Relaxed structures: Zn3Pt3Si2

Hydrostatic pressure was applied to Zn3Pt3Si2. The atoms and the lattice relaxed at each pressure.

Zn3Pt3Si2 (Pmmm), at 4 GPa, relaxed in PBEsol (VASP):
{"group": "Pmmm", "cell": {"a": 3.886, "b": 3.965, "c": 7.09}, "sites": [["Pt", "1b", 0.5, 0, 0], ["Pt", "1d", 0.5, 0, 0.5], ["Pt", "1g", 0, 0.5, 0.5], ["Si", "2q", 0, 0, 0.2565], ["Zn", "1e", 0, 0.5, 0], ["Zn", "2t", 0.5, 0.5, 0.2467]]}

Zn3Pt3Si2 (Pmmm), at 8 GPa, relaxed in PBEsol (VASP):
{"group": "Pmmm", "cell": {"a": 3.86, "b": 3.942, "c": 7.042}, "sites": [["Pt", "1b", 0.5, 0, 0], ["Pt", "1d", 0.5, 0, 0.5], ["Pt", "1g", 0, 0.5, 0.5], ["Si", "2q", 0, 0, 0.2555], ["Zn", "1e", 0, 0.5, 0], ["Zn", "2t", 0.5, 0.5, 0.2462]]}

Zn3Pt3Si2 (Pmmm), at 12 GPa, relaxed in PBEsol (VASP):
{"group": "Pmmm", "cell": {"a": 3.837, "b": 3.919, "c": 6.999}, "sites": [["Pt", "1b", 0.5, 0, 0], ["Pt", "1d", 0.5, 0, 0.5], ["Pt", "1g", 0, 0.5, 0.5], ["Si", "2q", 0, 0, 0.2546], ["Zn", "1e", 0, 0.5, 0], ["Zn", "2t", 0.5, 0.5, 0.2457]]}
